Monoclinic CsTl3K4S4 from first principles

This crystal was built from RbKS (Pnma) by replacing Rb by Cs, then replacing 75% of the Cs by Tl in an ordered pattern.

r2SCAN: meta-GGA DFT (VASP), gave the structure
HSE06: hybrid DFT (VASP), at the r2SCAN geometry
PBEsol: plane-wave DFT (VASP), relaxed for itself

Computing times, on virtual CPUs of a shared Intel Xeon server
Method | k-points | One run
r2SCAN (VASP) | 3×5×3 | 4.5 min on 2 CPUs
PBEsol (VASP) | 3×5×3 | 4 min on 1 CPU
TASK (VASP) | 3×5×3 | 33 min on 1 CPU
MN12-SX (VASP) | 2×3×2 | 3.8 min on 16 CPUs
HSE06 (VASP) | 2×3×2 | 2.7 min on 16 CPUs
One run is the wall time to compute the 12-atom cell from scratch, at fixed geometry with those k-points, plus any analysis of its bands, orbitals and charges, which differs between methods. Semilocal runs correct the energies, forces and stresses of HSE06 (VASP) for a coarse k-mesh, and a single run's time leaves them out.

Spin-orbit coupling is left out of the properties listed below, though the crystal holds Tl. The formation energy's elemental references include the S8 molecule. Optical values are for the mean permittivity over polarisations, from direct transitions, broadened by 0.1 eV or more, and lack excitons, local fields and phonons. They have a k-mesh of their own (4×8×4), which can leave them a few per cent off. For HSE06 they come from the transitions of r2SCAN, all moved by the difference between the direct gaps, which can jump by a few tenths of an eV where that gap changes its k-point or its bands. The onset of absorption is not the band gap. In tests on known crystals, it was typically 23% too low in PBEsol and 8% too low in r2SCAN, but 9% too high with the hybrid HSE06. The HSE06 k-mesh is coarse, which can put its gap about 0.05 eV off.

data_CsTl3K4S4
_symmetry_space_group_name_H-M 'Pm'
_symmetry_Int_Tables_number 6
_cell_length_a 7.531
_cell_length_b 5.052
_cell_length_c 9.924
_cell_angle_alpha 90
_cell_angle_beta 90.47
_cell_angle_gamma 90
loop_
_atom_site_label
_atom_site_fract_x
_atom_site_fract_y
_atom_site_fract_z
S1 0.7095 0 0.4304
S2 0.2661 0.5 0.5885
S3 0.8005 0.5 0.937
S4 0.2316 0 0.0815
K1 0.6716 0 0.0942
K2 0.3688 0.5 0.8897
K3 0.837 0.5 0.6092
K4 0.118 0 0.4154
Tl1 0.4885 0 0.6523
Cs1 0.4763 0.5 0.3008
Tl2 0.0163 0.5 0.1612
Tl3 0.0157 0 0.8398

Band gap (eV): r2SCAN gives 1.92, HSE06 gives 2.25, PBEsol gives 1.56
Formation energy (eV/atom): r2SCAN gives −0.954, PBEsol gives −0.787
Volume per atom (Å³): r2SCAN gives 31.46, PBEsol gives 30.42
Onset of strong absorption (10 per μm), in eV: r2SCAN gives 2.72, HSE06 gives 3.02, PBEsol gives 2.35

In r2SCAN the gap is indirect; the valence edge is mainly S p and Tl s; the conduction edge is mainly Tl p. TASK in the program VASP disagrees on the band gap, giving 2.87 eV.